Relaxed structures: Ti3NbN4

In Ti3NbN4, every Ti atom was replaced by Zr or Ru. Each began in the structure of Ti3NbN4, and the atoms and the lattice relaxed within its symmetry.

Ti3NbN4 (Pm-3m), relaxed in PBEsol (VASP):
{"group": "Pm-3m", "cell": {"a": 4.257}, "sites": [["N", "1b", 0.5, 0.5, 0.5], ["N", "3d", 0, 0, 0.5], ["Nb", "1a", 0, 0, 0], ["Ti", "3c", 0, 0.5, 0.5]]}

Ti3NbN4 (Pm-3m), relaxed in GAM (VASP):
{"group": "Pm-3m", "cell": {"a": 4.309}, "sites": [["N", "1b", 0.5, 0.5, 0.5], ["N", "3d", 0, 0, 0.5], ["Nb", "1a", 0, 0, 0], ["Ti", "3c", 0, 0.5, 0.5]]}

Ti3NbN4 (Pm-3m), relaxed in LDA (ABINIT):
{"group": "Pm-3m", "cell": {"a": 4.228}, "sites": [["N", "1b", 0.5, 0.5, 0.5], ["N", "3d", 0, 0, 0.5], ["Nb", "1a", 0, 0, 0], ["Ti", "3c", 0, 0.5, 0.5]]}

Zr3NbN4 (Pm-3m), relaxed in PBEsol (VASP):
{"group": "Pm-3m", "cell": {"a": 4.51}, "sites": [["N", "1b", 0.5, 0.5, 0.5], ["N", "3d", 0, 0, 0.5], ["Nb", "1a", 0, 0, 0], ["Zr", "3c", 0, 0.5, 0.5]]}

Zr3NbN4 (Pm-3m), relaxed in GAM (VASP):
{"group": "Pm-3m", "cell": {"a": 4.566}, "sites": [["N", "1b", 0.5, 0.5, 0.5], ["N", "3d", 0, 0, 0.5], ["Nb", "1a", 0, 0, 0], ["Zr", "3c", 0, 0.5, 0.5]]}

Zr3NbN4 (Pm-3m), relaxed in LDA (ABINIT):
{"group": "Pm-3m", "cell": {"a": 4.484}, "sites": [["N", "1b", 0.5, 0.5, 0.5], ["N", "3d", 0, 0, 0.5], ["Nb", "1a", 0, 0, 0], ["Zr", "3c", 0, 0.5, 0.5]]}

Ru3NbN4 (Pm-3m), spin-polarized, unstable to distortion according to a learned potential, relaxed in GAM (VASP) (doubtful):
{"group": "Pm-3m", "cell": {"a": 4.363}, "sites": [["N", "1b", 0.5, 0.5, 0.5], ["N", "3d", 0, 0, 0.5], ["Nb", "1a", 0, 0, 0], ["Ru", "3c", 0, 0.5, 0.5]]}

Ru3NbN4 (Pm-3m), spin-polarized, unstable to distortion according to a learned potential, relaxed in LDA (ABINIT) (doubtful):
{"group": "Pm-3m", "cell": {"a": 4.265}, "sites": [["N", "1b", 0.5, 0.5, 0.5], ["N", "3d", 0, 0, 0.5], ["Nb", "1a", 0, 0, 0], ["Ru", "3c", 0, 0.5, 0.5]]}

Ru3NbN4 (Pm-3m), spin-polarized, unstable to distortion according to a learned potential, relaxed in r2SCAN (VASP) (doubtful):
{"group": "Pm-3m", "cell": {"a": 4.328}, "sites": [["N", "1b", 0.5, 0.5, 0.5], ["N", "3d", 0, 0, 0.5], ["Nb", "1a", 0, 0, 0], ["Ru", "3c", 0, 0.5, 0.5]]}

Zr3NbN4 (Pm-3m), held on the lattice of Ti3NbN4, relaxed in PBEsol (VASP):
{"group": "Pm-3m", "cell": {"a": 4.257}, "sites": [["N", "1b", 0.5, 0.5, 0.5], ["N", "3d", 0, 0, 0.5], ["Nb", "1a", 0, 0, 0], ["Zr", "3c", 0, 0.5, 0.5]]}

Zr3NbN4 (Pm-3m), held on the lattice of Ti3NbN4, relaxed in GAM (VASP):
{"group": "Pm-3m", "cell": {"a": 4.309}, "sites": [["N", "1b", 0.5, 0.5, 0.5], ["N", "3d", 0, 0, 0.5], ["Nb", "1a", 0, 0, 0], ["Zr", "3c", 0, 0.5, 0.5]]}

Zr3NbN4 (Pm-3m), held on the lattice of Ti3NbN4, relaxed in LDA (ABINIT):
{"group": "Pm-3m", "cell": {"a": 4.228}, "sites": [["N", "1b", 0.5, 0.5, 0.5], ["N", "3d", 0, 0, 0.5], ["Nb", "1a", 0, 0, 0], ["Zr", "3c", 0, 0.5, 0.5]]}

Zr3NbN4 (Pm-3m), held on the lattice of Ti3NbN4, relaxed in r2SCAN (VASP):
{"group": "Pm-3m", "cell": {"a": 4.29}, "sites": [["N", "1b", 0.5, 0.5, 0.5], ["N", "3d", 0, 0, 0.5], ["Nb", "1a", 0, 0, 0], ["Zr", "3c", 0, 0.5, 0.5]]}
